Relaxed structures: MoFe2GaN

In MoFe2GaN, every Ga atom was replaced by Al, Sc or In. Each began in the structure of MoFe2GaN, and the atoms and the lattice relaxed within its symmetry.

MoFe2GaN (P4/mmm), spin-polarized, relaxed in PBEsol (our DFT code):
{"group": "P4/mmm", "cell": {"a": 3.773, "c": 4.036}, "sites": [["Fe", "2e", 0, 0.5, 0.5], ["Ga", "1c", 0.5, 0.5, 0], ["Mo", "1a", 0, 0, 0], ["N", "1b", 0, 0, 0.5]]}

MoFe2GaN (P4/mmm), spin-polarized, relaxed in mBEEF (VASP):
{"group": "P4/mmm", "cell": {"a": 3.801, "c": 4.05}, "sites": [["Fe", "2e", 0, 0.5, 0.5], ["Ga", "1c", 0.5, 0.5, 0], ["Mo", "1a", 0, 0, 0], ["N", "1b", 0, 0, 0.5]]}

MoFe2AlN (P4/mmm), spin-polarized, relaxed in PBEsol (our DFT code):
{"group": "P4/mmm", "cell": {"a": 3.774, "c": 4.034}, "sites": [["Al", "1c", 0.5, 0.5, 0], ["Fe", "2e", 0, 0.5, 0.5], ["Mo", "1a", 0, 0, 0], ["N", "1b", 0, 0, 0.5]]}

MoFe2AlN (P4/mmm), spin-polarized, relaxed in mBEEF (VASP):
{"group": "P4/mmm", "cell": {"a": 3.794, "c": 4.058}, "sites": [["Al", "1c", 0.5, 0.5, 0], ["Fe", "2e", 0, 0.5, 0.5], ["Mo", "1a", 0, 0, 0], ["N", "1b", 0, 0, 0.5]]}

MoFe2ScN (P4/mmm), spin-polarized, not the ground state, relaxed in PBEsol (our DFT code):
{"group": "P4/mmm", "cell": {"a": 3.867, "c": 4.093}, "sites": [["Fe", "2e", 0, 0.5, 0.5], ["Mo", "1a", 0, 0, 0], ["N", "1b", 0, 0, 0.5], ["Sc", "1c", 0.5, 0.5, 0]]}

MoFe2ScN (P4/mmm), spin-polarized, not the ground state, relaxed in mBEEF (VASP):
{"group": "P4/mmm", "cell": {"a": 3.934, "c": 4.112}, "sites": [["Fe", "2e", 0, 0.5, 0.5], ["Mo", "1a", 0, 0, 0], ["N", "1b", 0, 0, 0.5], ["Sc", "1c", 0.5, 0.5, 0]]}

MoFe2InN (P4/mmm), spin-polarized, relaxed in PBEsol (our DFT code):
{"group": "P4/mmm", "cell": {"a": 3.902, "c": 4.061}, "sites": [["Fe", "2e", 0, 0.5, 0.5], ["In", "1c", 0.5, 0.5, 0], ["Mo", "1a", 0, 0, 0], ["N", "1b", 0, 0, 0.5]]}

MoFe2InN (P4/mmm), spin-polarized, relaxed in mBEEF (VASP):
{"group": "P4/mmm", "cell": {"a": 3.937, "c": 4.091}, "sites": [["Fe", "2e", 0, 0.5, 0.5], ["In", "1c", 0.5, 0.5, 0], ["Mo", "1a", 0, 0, 0], ["N", "1b", 0, 0, 0.5]]}

MoFe2ScN (P4/mmm), held on the lattice of MoFe2GaN, spin-polarized, relaxed in r2SCAN (our DFT code):
{"group": "P4/mmm", "cell": {"a": 3.81, "c": 4.089}, "sites": [["Fe", "2e", 0, 0.5, 0.5], ["Mo", "1a", 0, 0, 0], ["N", "1b", 0, 0, 0.5], ["Sc", "1c", 0.5, 0.5, 0]]}

MoFe2ScN (P4/mmm), held on the lattice of MoFe2GaN, spin-polarized, relaxed in PBEsol (our DFT code):
{"group": "P4/mmm", "cell": {"a": 3.773, "c": 4.036}, "sites": [["Fe", "2e", 0, 0.5, 0.5], ["Mo", "1a", 0, 0, 0], ["N", "1b", 0, 0, 0.5], ["Sc", "1c", 0.5, 0.5, 0]]}

MoFe2ScN (P4/mmm), held on the lattice of MoFe2GaN, spin-polarized, relaxed in mBEEF (VASP):
{"group": "P4/mmm", "cell": {"a": 3.801, "c": 4.05}, "sites": [["Fe", "2e", 0, 0.5, 0.5], ["Mo", "1a", 0, 0, 0], ["N", "1b", 0, 0, 0.5], ["Sc", "1c", 0.5, 0.5, 0]]}
